Relaxed structures: Zr3GeO8

In Zr3GeO8, one Ge atom in 4 was replaced by Mn, Cd or Sn. All runs used one cell of 48 atoms, in which the atoms and the lattice relaxed.

Mn substituting for Ge in Zr3GeO8 (I-42m), 1 in 4, spin-polarized, relaxed in r2SCAN:
48
Lattice="5.0793 -5.0793 0 4.9592 4.9592 0.0345 -4.9833 0.096 10.4648" pbc="T T T"
Zr 4.959 4.954 0.036
O 3.587 -1.497 0.918
O 6.443 1.359 0.947
O 3.535 3.53 0.936
O 1.437 1.432 0.976
O 4.09 -4.098 1.674
O 6.001 -1.061 1.682
O 0.986 -0.995 1.674
O 4.023 0.917 1.682
Zr 5.031 -2.58 2.636
Zr 2.504 -0.053 2.636
Zr 7.505 -0.09 2.643
Zr 4.994 2.421 2.643
O 3.569 -1.515 3.545
O 6.493 1.409 3.574
O 3.47 3.466 3.561
O 1.356 1.351 3.683
O 3.904 -3.891 4.326
O 1.193 -1.181 4.326
O 6.137 -1.15 4.315
O 3.935 1.053 4.315
Mn 0.107 0.102 5.014
Zr 2.563 -2.521 5.239
Ge 5.051 -0.033 5.201
Zr 2.54 2.535 5.279
O -0.96 -0.965 6.052
O 1.134 -3.95 6.152
O 4.004 -1.08 6.167
O 1.072 1.067 6.171
O 1.609 -1.535 6.944
O 3.499 1.544 6.922
O -1.53 1.604 6.944
O 1.549 3.494 6.922
Zr 0.078 -2.474 7.85
Zr 2.545 -0.007 7.871
Zr -2.469 0.073 7.85
Zr -0.002 2.54 7.871
O 1.087 -3.997 8.805
O 4.086 -0.998 8.806
O -0.935 -0.94 8.764
O 1.022 1.018 8.805
O 1.488 -1.417 9.557
O 3.609 1.424 9.563
O -1.413 1.483 9.557
O 1.429 3.604 9.563
Ge 2.575 -2.509 10.453
Zr 0.033 0.028 10.472
Ge 2.513 2.508 10.451

Mn substituting for Ge in Zr3GeO8 (I-42m), 1 in 4, spin-polarized, relaxed in PBEsol:
48
Lattice="5.0645 -5.0645 0 4.9414 4.9414 0.0344 -4.967 0.0975 10.3979" pbc="T T T"
Zr 4.942 4.938 0.038
O 3.582 -1.488 0.929
O 3.528 3.523 0.946
O 6.417 1.347 0.96
O 1.427 1.422 0.99
O 4.073 -4.082 1.653
O 5.985 -1.063 1.663
O 0.988 -0.996 1.653
O 4.006 0.916 1.663
Zr 5.016 -2.574 2.619
Zr 2.495 -0.053 2.619
Zr 7.482 -0.094 2.627
Zr 4.976 2.412 2.627
O 3.564 -1.505 3.537
O 3.456 3.451 3.539
O 6.459 1.389 3.572
O 1.343 1.339 3.669
O 3.889 -3.883 4.287
O 1.186 -1.18 4.287
O 6.124 -1.161 4.275
O 3.908 1.055 4.275
Mn 0.11 0.105 4.981
Zr 2.555 -2.514 5.204
Ge 5.036 -0.033 5.163
Zr 2.529 2.525 5.244
O -0.956 -0.961 6.012
O 1.136 -3.933 6.134
O 3.988 -1.082 6.144
O 1.07 1.065 6.135
O 1.603 -1.527 6.889
O 3.491 1.536 6.87
O -1.523 1.599 6.889
O 1.54 3.486 6.87
Zr 0.08 -2.467 7.798
Zr 2.539 -0.008 7.818
Zr -2.462 0.076 7.798
Zr -0.004 2.535 7.818
O -0.935 -0.94 8.711
O 1.096 -3.973 8.763
O 4.069 -1.001 8.76
O 1.029 1.024 8.755
O 1.476 -1.402 9.484
O 3.608 1.411 9.491
O -1.398 1.471 9.484
O 1.416 3.603 9.491
Ge 2.567 -2.502 10.383
Zr 0.034 0.029 10.405
Ge 2.504 2.5 10.381

Cd substituting for Ge in Zr3GeO8 (I-42m), 1 in 4, spin-polarized, relaxed in r2SCAN:
{"group": "I-4m2", "cell": {"a": 7.143, "c": 21.02}, "sites": [["Cd", "2a", 0, 0, 0], ["Ge", "2b", 0, 0, 0.5], ["Ge", "2c", 0, 0.5, 0.25], ["Ge", "2d", 0, 0.5, 0.75], ["O", "8i", 0, 0.1939, 0.8273], ["O", "8i", 0, 0.1963, 0.3299], ["O", "8i", 0, 0.2167, 0.4568], ["O", "8i", 0, 0.2492, 0.9468], ["O", "8i", 0, 0.2844, 0.5811], ["O", "8i", 0, 0.2887, 0.2053], ["O", "8i", 0, 0.289, 0.7052], ["O", "8i", 0, 0.2914, 0.0781], ["Zr", "4e", 0, 0, 0.2515], ["Zr", "4f", 0, 0.5, 0.5019], ["Zr", "16j", 0.2478, 0.2485, 0.8739]]}

Cd substituting for Ge in Zr3GeO8 (I-42m), 1 in 4, spin-polarized, relaxed in PBEsol:
{"group": "I-4m2", "cell": {"a": 7.122, "c": 20.866}, "sites": [["Cd", "2a", 0, 0, 0], ["Ge", "2b", 0, 0, 0.5], ["Ge", "2c", 0, 0.5, 0.25], ["Ge", "2d", 0, 0.5, 0.75], ["O", "8i", 0, 0.1948, 0.8261], ["O", "8i", 0, 0.1973, 0.3296], ["O", "8i", 0, 0.2184, 0.4562], ["O", "8i", 0, 0.2486, 0.9455], ["O", "8i", 0, 0.2804, 0.5802], ["O", "8i", 0, 0.2874, 0.2045], ["O", "8i", 0, 0.2885, 0.704], ["O", "8i", 0, 0.2928, 0.0776], ["Zr", "4e", 0, 0, 0.252], ["Zr", "4f", 0, 0.5, 0.5032], ["Zr", "16j", 0.2472, 0.2478, 0.8742]]}

Sn substituting for Ge in Zr3GeO8 (I-42m), 1 in 4, relaxed in r2SCAN:
{"group": "I-4m2", "cell": {"a": 7.125, "c": 21.007}, "sites": [["Ge", "2b", 0, 0, 0.5], ["Ge", "2c", 0, 0.5, 0.25], ["Ge", "2d", 0, 0.5, 0.75], ["O", "8i", 0, 0.1952, 0.8287], ["O", "8i", 0, 0.1961, 0.3297], ["O", "8i", 0, 0.2156, 0.4564], ["O", "8i", 0, 0.2327, 0.9512], ["O", "8i", 0, 0.2875, 0.7057], ["O", "8i", 0, 0.2882, 0.2053], ["O", "8i", 0, 0.2923, 0.0778], ["O", "8i", 0, 0.2957, 0.5813], ["Sn", "2a", 0, 0, 0], ["Zr", "4e", 0, 0, 0.2503], ["Zr", "4f", 0, 0.5, 0.502], ["Zr", "16j", 0.2493, 0.2506, 0.8743]]}

Sn substituting for Ge in Zr3GeO8 (I-42m), 1 in 4, relaxed in PBEsol:
{"group": "I-4m2", "cell": {"a": 7.103, "c": 20.878}, "sites": [["Ge", "2b", 0, 0, 0.5], ["Ge", "2c", 0, 0.5, 0.25], ["Ge", "2d", 0, 0.5, 0.75], ["O", "8i", 0, 0.1965, 0.8282], ["O", "8i", 0, 0.1972, 0.3292], ["O", "8i", 0, 0.2171, 0.4556], ["O", "8i", 0, 0.2335, 0.9503], ["O", "8i", 0, 0.2862, 0.7049], ["O", "8i", 0, 0.2867, 0.2045], ["O", "8i", 0, 0.2914, 0.0774], ["O", "8i", 0, 0.2943, 0.5805], ["Sn", "2a", 0, 0, 0], ["Zr", "4e", 0, 0, 0.2503], ["Zr", "4f", 0, 0.5, 0.5019], ["Zr", "16j", 0.2493, 0.2506, 0.8743]]}
